Relaxed structures from a DFT study of interstitial N in CaF2 (Fm-3m)

They can include metastable forms and reference structures, such as a clean host or a free molecule. Learned potentials proposed many of the starting structures, and made any amorphous part.

A periodic cell (Ca39F78N, charge -1, atomic moments summing to 1.4 μB), relaxed in r2SCAN:
118
Lattice="-8.1575 5.4383 8.1575 -8.1575 -8.1575 5.4383 8.1575 5.4383 8.1575" pbc="T T T"
F -1.348 -1.381 1.353
Ca -2.685 -0.047 2.685
F -3.969 1.193 3.966
F -4.078 -4.089 4.082
F -4.075 -1.411 4.075
F -1.346 -1.377 4.075
F -1.338 1.353 4.072
F 1.374 1.355 4.08
Ca -5.435 -5.444 5.436
Ca -2.727 -2.721 5.439
Ca -5.436 0.04 5.437
Ca -0.012 0.015 5.436
N -5.438 2.72 5.439
Ca -2.846 2.715 5.39
Ca 2.72 2.719 5.439
F -6.798 -6.792 6.815
F -6.793 -4.1 6.797
F -4.073 -4.091 6.806
F -6.796 -1.411 6.802
F -4.077 -1.381 6.797
F -1.361 -1.357 6.791
F -1.362 1.362 6.787
F 1.361 1.364 6.797
F -1.362 4.074 6.786
F 1.363 4.079 6.797
F 4.066 4.083 6.798
F -6.901 1.199 6.907
F -4.019 1.274 6.862
F -6.909 4.245 6.911
F -4.013 4.162 6.857
Ca -5.484 2.724 8.031
Ca -5.435 -2.722 8.149
Ca -0.02 2.718 8.134
Ca -8.164 -5.433 8.175
Ca -8.187 -0.039 8.198
Ca -2.707 -0.014 8.171
F -9.498 -4.082 9.503
F -6.787 -4.083 9.52
F -4.079 -4.082 9.52
F -9.527 -1.373 9.541
F -6.8 -1.38 9.528
F -4.079 -1.371 9.518
F -1.356 -1.361 9.527
F -9.531 1.349 9.533
F -6.809 1.352 9.538
F -4.089 1.359 9.512
F -1.359 1.358 9.518
F 1.354 1.373 9.509
F -6.805 4.076 9.541
F -4.091 4.077 9.516
F -1.366 4.071 9.507
F 1.354 4.074 9.505
F 4.08 4.073 9.5
Ca -8.171 -2.741 10.887
Ca -2.707 -2.734 10.88
Ca -10.889 -0.004 10.89
Ca -5.439 0.01 10.863
Ca 0.008 0.002 10.877
Ca -8.139 2.707 10.876
Ca -2.743 2.717 10.857
Ca 2.718 2.724 10.877
Ca -5.437 5.42 10.869
Ca -0.013 5.424 10.862
F -9.506 -1.352 12.248
F -6.799 -1.359 12.232
F -4.08 -1.358 12.219
F -12.236 -1.348 12.244
F -1.372 -1.341 12.241
F -9.513 1.355 12.248
F -6.792 1.358 12.247
F -4.083 1.361 12.229
F -1.364 1.365 12.227
F 1.361 1.37 12.234
F -4.077 4.079 12.242
F -1.37 4.072 12.225
F 1.361 4.066 12.228
F 1.295 6.713 12.179
F -4.082 6.796 12.236
F -1.356 6.803 12.248
F -6.796 4.077 12.253
Ca -10.862 -2.704 13.612
Ca -5.439 -2.701 13.604
Ca -0.034 -2.672 13.631
Ca -8.133 0.002 13.617
Ca -2.738 0.012 13.599
Ca -5.436 2.71 13.61
Ca 0.014 2.723 13.584
Ca -2.704 5.46 13.585
Ca 0.127 8.162 13.645
F -4.073 -1.358 14.932
F -4.066 1.369 14.937
F -1.344 1.37 14.94
F -4.073 4.099 14.946
F -1.345 4.092 14.935
F -12.23 -1.355 14.967
F -9.509 -1.351 14.966
F -6.786 -1.356 14.958
F -1.369 -1.337 14.965
F -9.518 1.361 14.954
F -6.785 1.361 14.961
F -6.799 4.089 14.953
F -4.088 6.801 14.951
F -1.379 6.801 14.97
F -1.382 9.524 14.964
Ca -10.856 0.002 16.339
Ca -8.17 2.734 16.302
Ca -2.687 2.759 16.277
Ca -5.44 5.441 16.323
Ca -2.711 8.152 16.297
Ca -5.393 -0.003 16.443
F -6.856 1.447 17.611
F -3.973 1.521 17.569
F -9.515 1.359 17.686
F -6.799 4.102 17.676
F -4.079 4.132 17.672
F -4.081 6.817 17.674
Ca -5.44 2.679 19.035
F -6.8 4.129 20.397

A periodic cell (Ca39F78N, charge +1, atomic moments summing to 1.6 μB), relaxed in r2SCAN:
118
Lattice="-8.1575 5.4383 8.1575 -8.1575 -8.1575 5.4383 8.1575 5.4383 8.1575" pbc="T T T"
F -1.352 -1.185 1.358
Ca -2.808 -0.093 2.812
F -1.349 1.369 3.907
F -4.099 -4.096 4.094
F -4.114 -1.403 4.111
F -1.379 -1.365 4.092
F -4.083 1.337 4.083
F 1.387 1.387 4.132
Ca 0.003 -0.003 5.44
Ca -2.711 2.72 5.427
Ca -5.419 -5.462 5.454
Ca -2.725 -2.747 5.465
Ca -5.457 -0.024 5.456
Ca 2.762 2.72 5.488
F -1.35 1.361 6.731
F -6.732 3.998 6.734
F -4.085 -4.094 6.814
F -6.807 -1.379 6.807
F -4.073 -1.366 6.804
F -1.354 -1.364 6.795
F -6.795 1.331 6.794
F -4.06 1.342 6.776
F 1.367 1.361 6.815
F -4.05 4.067 6.778
F -1.344 4.077 6.801
F 1.382 4.087 6.826
F 4.111 4.097 6.825
F -6.786 -6.87 6.87
F -6.782 -4.078 6.857
Ca -8.03 5.244 8.037
Ca -2.707 -0.008 8.144
Ca -5.396 2.675 8.139
Ca -5.409 -2.697 8.172
Ca -8.166 0.004 8.158
Ca 0.007 2.718 8.153
Ca 2.729 5.432 8.165
Ca -8.028 -5.318 8.351
F -4.067 -4.094 9.522
F -6.808 -1.351 9.513
F -4.075 -1.355 9.521
F -1.361 -1.373 9.517
F -9.523 -1.329 9.53
F -4.068 1.346 9.497
F 1.348 1.34 9.537
F -9.518 1.428 9.523
F -6.809 1.363 9.506
F -1.356 1.351 9.493
F -6.77 4.029 9.488
F -4.076 4.077 9.501
F -1.351 4.075 9.509
F 1.368 4.066 9.527
F 4.07 4.063 9.545
F -9.481 -4.045 9.559
F -6.734 -4.022 9.605
Ca -2.729 -2.743 10.849
Ca -5.478 0.01 10.842
Ca -2.721 2.743 10.837
Ca -8.151 -2.677 10.924
Ca -10.881 0.014 10.888
Ca -0.012 -0.026 10.854
Ca -8.158 2.727 10.883
Ca 2.69 2.682 10.892
Ca -5.404 5.42 10.895
Ca 0.01 5.42 10.871
F -12.238 -1.37 12.239
F -1.422 -1.435 12.231
F -9.521 -1.343 12.246
F -4.122 -1.336 12.215
F -9.527 1.37 12.241
F -6.821 1.379 12.23
F -4.155 1.418 12.176
F -1.416 1.359 12.21
F 1.347 4.046 12.246
F -6.813 4.106 12.219
F -4.073 4.078 12.242
F -1.361 4.061 12.236
F -1.356 6.769 12.229
F 1.374 6.769 12.223
F -6.797 -1.342 12.253
F 1.319 1.308 12.275
F -4.071 6.793 12.252
Ca -2.905 0.119 13.47
Ca -10.864 -2.721 13.59
Ca -8.153 0.007 13.604
Ca -0.015 2.724 13.609
Ca -5.478 2.754 13.595
Ca -2.715 5.429 13.602
Ca 0.01 8.104 13.556
N -0.299 -0.308 13.901
F -1.119 -1.125 14.723
F -3.899 -1.356 14.949
F -4.12 1.38 14.922
F -1.324 9.462 14.938
F -12.225 -1.373 14.959
F -9.486 -1.367 14.958
F -6.726 -1.364 14.956
F -9.519 1.35 14.963
F -6.801 1.358 14.954
F -1.426 1.36 15.021
F -6.811 4.089 14.952
F -4.091 4.084 14.961
F -1.362 4.066 14.96
F -4.063 6.801 14.979
F -1.359 6.785 14.959
Ca -10.867 -0.017 16.319
Ca -5.427 -0.003 16.314
Ca -8.155 2.709 16.316
Ca -2.731 2.752 16.33
Ca -5.441 5.439 16.325
Ca -2.717 8.158 16.323
F -4.047 1.345 17.646
F -9.504 1.342 17.676
F -6.779 1.341 17.655
F -6.795 4.064 17.678
F -4.078 4.085 17.678
F -4.082 6.801 17.687
Ca -5.402 2.702 19.001
F -6.78 4.011 20.38

A periodic cell (Ca39F78N, charge +3), relaxed in r2SCAN:
118
Lattice="-8.1575 5.4383 8.1575 -8.1575 -8.1575 5.4383 8.1575 5.4383 8.1575" pbc="T T T"
Ca 0.002 0 0.01
F -1.351 -1.353 1.316
Ca -2.856 0.014 2.62
F -1.553 -1.575 3.816
F -4.147 1.413 4.038
F -4.088 -4.099 4.103
F -4.096 -1.311 4.116
F -1.499 1.362 4.122
F 1.293 1.28 4.263
Ca -0.245 -0.259 4.802
Ca -2.865 2.84 5.326
Ca 2.817 2.822 5.344
Ca -2.782 -2.79 5.437
Ca -5.441 0.022 5.446
Ca -5.471 -5.445 5.45
F -1.314 -1.353 6.637
F -6.831 -4.09 6.796
F -4.115 -4.103 6.803
F -6.82 -1.362 6.793
F -4.083 -1.377 6.813
F -0.654 0.989 6.765
F -3.821 1.349 6.772
F -6.744 1.362 6.81
F -1.382 3.842 6.842
F 1.371 3.981 6.848
F -6.795 4.085 6.837
F -4.108 4.093 6.778
F 4.081 4.089 6.782
F -6.82 -6.82 6.871
F 1.358 1.522 7.13
N 0.453 0.528 7.528
Ca -8.182 -5.41 8.131
Ca -5.477 -2.734 8.13
Ca -8.164 -0.041 8.139
Ca -2.829 -0.096 8.232
Ca -5.429 2.71 8.167
Ca 0 3.109 8.468
F -1.326 1.439 9.305
F -9.544 -4.091 9.508
F -6.811 -4.13 9.521
F -4.069 -4.051 9.487
F -9.499 -1.398 9.529
F -6.81 -1.417 9.517
F -4.095 -1.406 9.53
F -1.344 -1.317 9.48
F -9.509 1.3 9.497
F -6.77 1.296 9.481
F -4.069 1.326 9.507
F -4.093 4.056 9.515
F 4.041 4.079 9.484
F 1.441 1.477 9.551
F -6.801 4.046 9.564
F -1.422 4.226 9.638
F 1.398 4.272 9.648
Ca -8.15 2.566 10.771
Ca -8.16 -2.759 10.867
Ca -2.713 -2.713 10.907
Ca -5.454 -0.065 10.862
Ca 0.017 0.036 10.871
Ca -2.73 2.728 10.87
Ca -5.417 5.415 10.869
Ca -10.803 -0.038 10.964
Ca 2.749 2.78 10.974
Ca -0.021 5.567 10.988
F -1.346 1.377 12.148
F -6.819 -1.427 12.239
F -4.066 -1.365 12.234
F -1.331 -1.341 12.216
F -6.773 1.274 12.221
F -4.032 1.31 12.178
F 1.354 1.379 12.237
F -4.082 4.063 12.243
F -4.122 6.795 12.247
F -9.506 -1.478 12.266
F -12.259 -1.359 12.269
F -9.489 1.298 12.269
F -6.791 3.924 12.274
F -1.384 4.106 12.267
F 1.339 4.124 12.273
F -1.413 6.838 12.289
F 1.347 6.866 12.275
Ca -5.322 2.579 13.483
Ca -10.937 -2.698 13.617
Ca -5.422 -2.665 13.592
Ca -8.17 -0.008 13.602
Ca -2.684 -0.014 13.57
Ca -0.018 2.739 13.585
Ca -2.757 5.449 13.604
Ca -0.012 8.162 13.651
F -4.115 -1.315 14.927
F -4.056 1.35 14.918
F -1.365 1.36 14.931
F -6.815 1.655 14.945
F -7.126 4.894 14.935
F -12.269 -1.38 14.975
F -1.374 -1.369 14.989
F -9.536 -1.323 14.967
F -6.816 -1.228 14.969
F -9.541 1.364 14.98
F -4.322 4.075 15.001
F -1.458 4.082 14.956
F -4.213 6.813 15.004
F -1.401 6.791 14.973
F -1.357 9.535 14.959
Ca -10.902 -0.01 16.309
Ca -5.482 0.066 16.3
Ca -2.715 2.706 16.292
Ca -2.693 8.192 16.321
Ca -8.273 2.628 16.398
Ca -5.11 5.463 16.61
F -6.763 4.142 17.494
F -4.15 1.429 17.628
F -9.56 1.356 17.71
F -6.853 1.401 17.697
F -3.979 4.042 17.782
F -3.96 6.859 17.802
Ca -5.476 2.723 19.063
F -6.814 4.099 20.348

A periodic cell (Ca39F78N, charge -2, atomic moments summing to 0.7 μB), relaxed in r2SCAN:
118
Lattice="-8.1575 5.4383 8.1575 -8.1575 -8.1575 5.4383 8.1575 5.4383 8.1575" pbc="T T T"
F -1.383 -1.379 1.368
Ca -2.721 0.007 2.713
F -4.07 -4.066 4.046
F -1.369 -1.369 4.073
F -4.093 -1.346 4.084
F -1.387 1.343 4.09
F -4.094 1.362 4.075
F 1.296 1.292 4.259
Ca 2.72 2.716 5.309
Ca -2.716 -2.71 5.414
Ca -2.708 2.709 5.415
Ca -8.121 -8.124 5.475
Ca -5.446 -0.002 5.455
Ca -0.021 -0.023 5.451
Ca -5.485 -5.484 5.576
N -6.875 -6.875 6.724
F -3.989 -3.986 6.723
F -6.863 -3.899 6.737
F -1.374 -1.372 6.811
F -6.804 -1.304 6.797
F -4.088 -1.344 6.8
F -1.374 1.348 6.808
F -6.805 1.377 6.796
F -4.08 1.358 6.792
F -6.789 4.071 6.773
F -4.066 4.061 6.768
F -1.35 4.056 6.795
F 1.36 4.068 6.82
F 4.077 4.075 6.821
F 1.356 1.348 6.852
Ca -8.024 -5.485 8.113
Ca -2.709 5.413 8.137
F -5.436 -5.441 8.163
Ca -5.439 -2.857 8.162
Ca -8.147 -0.012 8.164
Ca -2.741 -0.012 8.161
Ca -5.443 2.728 8.156
Ca 0.013 2.706 8.154
Ca 2.71 5.416 8.156
F -9.553 -4.067 9.523
F -9.53 -1.354 9.522
F -6.799 -1.372 9.516
F -4.078 -1.352 9.523
F -1.357 -1.355 9.514
F -9.527 1.348 9.516
F -6.8 1.3 9.519
F -4.088 1.351 9.511
F -1.371 1.358 9.509
F 1.363 1.359 9.526
F -6.805 3.923 9.505
F -4.07 4.056 9.498
F -1.348 4.067 9.514
F 1.352 4.074 9.532
F 4.066 4.07 9.527
F -6.878 -3.996 9.618
F -3.986 -3.989 9.615
Ca -5.485 5.574 10.832
Ca -8.182 -2.713 10.888
Ca -2.688 -2.697 10.912
Ca -10.902 -0.002 10.887
Ca -5.446 -0.025 10.866
Ca 0.008 0.005 10.882
Ca -8.151 2.718 10.867
Ca -2.745 2.729 10.865
Ca 2.713 2.706 10.896
Ca -0.012 5.455 10.876
F -12.23 -1.375 12.212
F -9.521 -1.356 12.237
F -6.806 -1.368 12.246
F -4.089 -1.368 12.246
F -1.366 -1.332 12.235
F -6.803 1.336 12.233
F -4.093 1.34 12.224
F -9.514 1.351 12.232
F -1.385 1.377 12.215
F 1.342 1.378 12.221
F -6.812 4.05 12.239
F -4.067 4.041 12.247
F -1.367 4.091 12.222
F 1.355 4.097 12.231
F -1.341 6.805 12.242
F 1.361 6.805 12.24
F -3.983 6.716 12.334
Ca -8.171 -0.004 13.607
Ca -2.721 0.003 13.605
Ca -5.444 2.724 13.567
Ca -0.022 2.734 13.575
Ca -2.707 5.417 13.614
Ca -0.012 8.168 13.594
F -12.06 -1.424 14.89
F -6.799 1.354 14.949
F -4.097 1.359 14.947
F -1.388 1.371 14.94
F -6.803 4.059 14.939
F -9.474 -1.364 14.958
F -6.804 -1.363 14.956
F -4.145 -1.364 14.957
F -1.518 -1.363 14.951
F -9.505 1.352 14.953
F -4.083 4.064 14.96
F -1.359 4.076 14.967
F -4.076 6.793 14.973
F -1.355 6.793 14.966
F -1.363 9.508 14.956
Ca -11.011 -0.001 16.319
Ca -5.449 -0.001 16.309
Ca -8.171 2.704 16.311
Ca -2.712 2.697 16.313
Ca -5.441 5.44 16.3
Ca -2.727 8.159 16.312
F -6.804 4.079 17.608
F -9.505 1.364 17.675
F -6.801 1.358 17.66
F -4.093 1.352 17.66
F -4.077 4.075 17.657
F -4.086 6.796 17.671
Ca -5.442 2.729 19.031
F -6.801 4.079 20.235

A periodic cell (Ca39F78N, atomic moments summing to 0.7 μB), relaxed in r2SCAN:
118
Lattice="-8.1575 5.4383 8.1575 -8.1575 -8.1575 5.4383 8.1575 5.4383 8.1575" pbc="T T T"
F -1.361 -1.362 1.352
Ca -2.724 0.002 2.718
F -4.036 -4.047 4.029
F -4.079 -1.351 4.076
F -1.354 -1.353 4.075
F -4.091 1.359 4.081
F -1.406 1.361 4.107
F 1.3 1.278 4.216
Ca -5.349 -5.398 5.347
Ca -2.708 -2.706 5.431
Ca -5.447 0.002 5.436
Ca 2.693 2.696 5.434
Ca -0.019 -0.024 5.478
Ca -2.749 2.713 5.462
F -6.875 -3.981 6.727
F -4.06 -4.064 6.756
F -4.092 -1.362 6.789
F -1.375 -1.377 6.815
F -6.809 -1.317 6.794
F -1.381 1.348 6.812
F -6.803 1.378 6.795
F -4.098 1.357 6.811
F -6.816 4.079 6.801
F -4.091 4.08 6.811
F -1.353 4.059 6.8
F 1.353 4.07 6.801
F 4.065 4.065 6.787
N -6.736 -6.653 6.869
F 1.35 1.348 6.851
F -5.868 -5.867 7.731
Ca -5.469 -2.738 8.129
Ca -2.688 5.413 8.145
Ca -8.154 0.013 8.156
Ca -2.736 -0.016 8.164
Ca -5.448 2.728 8.163
Ca -0.003 2.705 8.166
Ca 2.719 5.433 8.151
Ca -8.255 -5.398 8.254
F -6.843 -4.062 9.539
F -4.107 -4.105 9.491
F -9.515 -1.352 9.51
F -6.805 -1.35 9.511
F -4.1 -1.381 9.507
F -1.373 -1.374 9.521
F -4.085 1.342 9.517
F -1.365 1.339 9.522
F -9.513 1.37 9.512
F -6.8 1.392 9.522
F 1.358 1.354 9.525
F -4.072 4.032 9.543
F -1.355 4.059 9.521
F 1.361 4.076 9.51
F 4.084 4.081 9.506
F -6.794 4.161 9.526
F -9.571 -4.048 9.562
Ca -8.162 -2.706 10.891
Ca -2.748 -2.736 10.855
Ca -10.857 0.003 10.852
Ca -5.442 -0.006 10.874
Ca -0.002 -0.008 10.877
Ca -8.155 2.729 10.88
Ca -2.706 2.689 10.879
Ca 2.718 2.732 10.859
Ca 0.005 5.432 10.872
Ca -5.359 5.354 10.963
F -12.214 -1.357 12.197
F -9.511 -1.356 12.231
F -6.796 -1.365 12.237
F -4.082 -1.372 12.228
F -1.377 -1.373 12.229
F -6.796 1.346 12.236
F -4.081 1.342 12.241
F -1.358 1.346 12.244
F -9.505 1.363 12.233
F 1.378 1.364 12.206
F -1.367 4.082 12.228
F 1.362 4.079 12.226
F -1.363 6.789 12.232
F 1.349 6.795 12.237
F -6.781 4.037 12.254
F -4.052 4.035 12.272
F -4.064 6.763 12.258
Ca -0.045 -2.743 13.557
Ca -8.15 -0.004 13.597
Ca -2.728 -0.008 13.599
Ca -5.444 2.689 13.617
Ca -0.017 2.734 13.579
Ca -2.708 5.431 13.615
Ca -0.011 8.15 13.588
F -12.106 -1.445 14.904
F -1.368 -1.361 14.945
F -9.516 1.35 14.948
F -1.374 9.514 14.942
F -9.466 -1.37 14.951
F -6.782 -1.368 14.953
F -4.081 -1.366 14.957
F -6.806 1.345 14.968
F -4.091 1.349 14.965
F -1.402 1.36 14.979
F -6.807 4.057 14.965
F -4.091 4.073 14.963
F -1.363 4.081 14.961
F -4.086 6.788 14.955
F -1.365 6.8 14.956
Ca -10.885 -0.023 16.292
Ca -5.445 -0.01 16.321
Ca -8.169 2.706 16.324
Ca -2.742 2.726 16.32
Ca -5.447 5.43 16.321
Ca -2.729 8.152 16.308
F -9.535 1.346 17.667
F -6.811 1.352 17.68
F -4.1 1.355 17.684
F -6.807 4.069 17.678
F -4.085 4.078 17.671
F -4.08 6.797 17.662
Ca -5.446 2.717 19.034
F -6.81 4.075 20.388

A periodic cell (Ca39F78N, charge +2, atomic moments summing to 0.8 μB), relaxed in r2SCAN:
118
Lattice="-8.1575 5.4383 8.1575 -8.1575 -8.1575 5.4383 8.1575 5.4383 8.1575" pbc="T T T"
F -1.372 -1.224 1.303
Ca -2.814 -0.1 2.812
F -1.369 1.416 3.939
F 1.378 1.416 3.941
F -4.028 -4.045 4.036
F -4.104 -1.403 4.107
F -1.355 -1.335 4.067
F -4.083 1.33 4.092
Ca -5.283 -5.35 5.332
Ca 0.008 0.003 5.426
Ca -2.678 -2.715 5.454
Ca -5.451 -0.041 5.453
Ca -2.747 2.72 5.468
Ca 2.764 2.719 5.466
N -8.149 -6.05 6.029
F -9.218 -6.706 6.677
F -7.084 -6.698 6.69
F -1.349 1.359 6.74
F 1.366 1.361 6.744
F -6.743 3.921 6.676
F -4.054 -4.074 6.775
F -6.798 -1.429 6.805
F -4.055 -1.366 6.801
F -1.334 -1.353 6.796
F -6.794 1.299 6.787
F -4.071 1.343 6.794
F -4.075 4.086 6.807
F -1.353 4.084 6.825
F 1.374 4.087 6.826
F 4.089 4.084 6.807
F -6.765 -4.179 6.881
Ca -5.391 2.675 8.144
Ca 0.007 2.714 8.145
Ca -5.397 -2.688 8.168
Ca -8.151 -0.006 8.153
Ca -2.698 -0.009 8.15
Ca -2.722 5.434 8.158
Ca 2.735 5.432 8.158
Ca -8.151 -5.148 8.506
F -4.079 -4.105 9.495
F -4.068 -1.36 9.512
F -1.354 -1.383 9.547
F -9.506 -1.318 9.521
F -6.793 -1.317 9.519
F -4.056 1.347 9.503
F -1.337 1.333 9.513
F 1.349 1.331 9.512
F -9.503 1.43 9.504
F -6.799 1.431 9.506
F -4.062 4.059 9.533
F -1.358 4.064 9.51
F 1.367 4.062 9.514
F 4.074 4.058 9.532
F -6.776 4.215 9.46
F -9.56 -3.955 9.645
F -6.742 -3.956 9.65
Ca -2.749 -2.747 10.834
Ca -10.843 0.024 10.849
Ca -5.457 0.023 10.848
Ca 0.005 -0.034 10.865
Ca -8.151 2.744 10.876
Ca -2.684 2.699 10.854
Ca 2.697 2.701 10.855
Ca 0.007 5.399 10.852
Ca -8.15 -2.624 10.976
Ca -5.335 5.341 10.97
F -12.21 -1.346 12.212
F -4.091 -1.346 12.209
F -9.494 1.387 12.226
F -6.806 1.388 12.224
F -4.117 1.394 12.194
F -1.342 4.025 12.241
F 1.352 4.026 12.241
F -6.789 4.102 12.229
F -1.37 6.734 12.199
F 1.381 6.736 12.2
F -1.375 -1.471 12.311
F -9.525 -1.321 12.264
F -6.776 -1.32 12.266
F -1.357 1.295 12.257
F 1.369 1.295 12.259
F -4.041 4.034 12.262
F -4.063 6.765 12.251
Ca -2.86 0.084 13.489
Ca 0.004 8.036 13.492
Ca -8.15 0.017 13.612
Ca -5.466 2.724 13.614
Ca 0.007 2.692 13.602
Ca -2.696 5.398 13.612
F -1.404 9.359 14.83
F -6.746 -1.372 14.95
F -4.088 1.363 14.93
F -1.355 6.736 14.948
F -12.431 -1.366 14.954
F -9.556 -1.372 14.953
F -3.87 -1.373 14.951
F -9.514 1.349 14.954
F -1.378 1.256 15.037
F -6.787 1.351 14.958
F -1.348 4.007 14.958
F -6.81 4.085 14.956
F -4.089 4.072 14.962
F -4.077 6.78 14.953
Ca 0.003 10.506 16.017
Ca -10.88 -0.019 16.311
Ca -5.422 -0.022 16.308
Ca -8.153 2.699 16.317
Ca -2.747 2.748 16.326
Ca -5.446 5.426 16.313
Ca -2.754 8.114 16.303
F -9.516 1.326 17.645
F -6.789 1.323 17.641
F -4.067 1.331 17.654
F -6.792 4.053 17.71
F -4.073 4.077 17.672
F -4.088 6.784 17.663
Ca -5.397 2.69 18.991
F -6.768 3.968 20.475

A periodic cell (Ca20F40N, charge +3), relaxed in r2SCAN:
61
Lattice="-2.7192 5.4383 8.1575 8.1575 5.4383 2.7192 -8.1575 5.4383 -2.7192" pbc="T T T"
Ca -5.419 5.465 -0.109
Ca -2.679 2.721 -0.038
Ca -2.705 8.118 -0.007
Ca -0.123 10.724 0.038
F 1.34 1.377 1.046
F -6.829 6.797 1.236
F -1.293 4.049 1.266
F -3.96 4.162 1.253
F -4.083 6.787 1.272
F 1.349 9.527 1.314
F 1.364 4.149 1.407
F -1.302 6.813 1.353
F -4.061 9.512 1.353
F -1.425 9.493 1.379
F 1.436 6.826 1.603
Ca -0.025 2.555 2.512
Ca -2.655 5.457 2.615
Ca -0.038 8.233 2.614
Ca 2.862 5.406 2.672
Ca -5.389 8.112 2.65
Ca -2.792 10.866 2.726
F -1.578 3.66 3.777
F 1.442 4.057 3.936
F 6.675 6.714 4.026
F -3.972 6.844 3.989
F 1.468 9.511 3.998
F -6.867 9.591 4.024
F -1.154 6.447 4.124
F 3.843 6.868 4.099
F -9.65 9.436 4.084
F -1.328 9.413 4.058
F -4.117 9.524 4.055
F -1.419 12.069 4.119
F -4.267 12.263 4.072
Ca -0.247 4.562 5.142
F 0.602 7.791 5.152
Ca -2.751 8.221 5.331
Ca 3.003 8.487 5.429
Ca 0.034 10.868 5.42
Ca -5.372 10.734 5.526
Ca -2.841 13.424 5.457
N 0.446 6.662 5.908
F -0.74 6.891 6.63
F -3.78 6.761 6.747
F -6.795 12.272 6.657
F 1.401 12.26 6.749
F -4.02 9.442 6.77
F -1.31 9.409 6.802
F -6.796 9.491 6.769
F 1.451 9.511 6.84
F 4.192 9.644 6.846
F -4.099 12.124 6.829
F 1.405 6.885 6.887
F -1.323 12.196 6.855
Ca 2.838 10.95 8.143
Ca -2.691 10.86 8.163
Ca 0.023 13.542 8.206
Ca 0.056 8.438 8.378
F 4.05 9.435 9.496
F 1.483 12.237 9.496
F 1.478 9.595 9.555

A periodic cell (Ca20F40N, charge +3), relaxed in r2SCAN:
61
Lattice="-2.7192 5.4383 8.1575 8.1575 5.4383 2.7192 -8.1575 5.4383 -2.7192" pbc="T T T"
F -6.789 6.788 -1.271
F -4.065 6.794 -1.161
Ca -2.442 8.108 -0.248
Ca -2.748 2.773 -0.014
Ca -5.553 5.311 -0.011
F -5.693 8.663 0.378
F -1.583 6.727 1.342
F 1.157 6.882 1.313
F -4.217 9.833 1.344
F -1.349 4.023 1.354
F 1.321 4.163 1.389
F -4.074 4.286 1.385
F -1.571 9.491 1.355
F 1.179 9.528 1.403
F 4.148 4.117 1.49
F -4.068 7.665 1.45
N -5.009 8.716 1.55
F -6.528 6.72 1.709
Ca 2.69 5.739 2.422
Ca -0.051 2.646 2.603
Ca 8.102 5.466 2.733
Ca -0.148 8.134 2.738
Ca -2.562 5.267 2.845
Ca -2.615 10.953 2.842
Ca -5.681 7.801 3.575
F 4.08 6.806 4.031
F -4.13 9.389 3.997
F -6.923 9.501 4.033
F -1.014 4.044 4.111
F 1.368 6.457 4.088
F -4.002 6.57 4.118
F -1.372 6.787 4.14
F 6.76 6.782 4.076
F 1.323 9.342 4.088
F -1.406 9.504 4.124
F -9.563 9.556 4.095
F -4.044 12.16 4.072
F -1.18 12.207 4.079
Ca -5.465 10.873 5.444
Ca -2.587 13.537 5.4
Ca -2.707 8.139 5.51
Ca 2.745 8.086 5.453
Ca 0.002 10.733 5.511
Ca -0.099 5.56 5.604
F -4.129 9.497 6.749
F -6.897 9.553 6.748
F -4.004 12.169 6.681
F -4.137 6.78 6.787
F 1.442 9.398 6.848
F 4.203 9.374 6.79
F -1.384 12.205 6.786
F -1.401 6.84 6.92
F 1.358 6.784 6.882
F -1.354 9.47 6.862
F 1.091 11.912 7.151
Ca -2.763 10.832 8.103
Ca 0.02 8.153 8.223
Ca 2.79 10.695 8.222
Ca -0.201 13.655 8.2
F 4.217 9.483 9.461
F 1.371 12.407 9.479
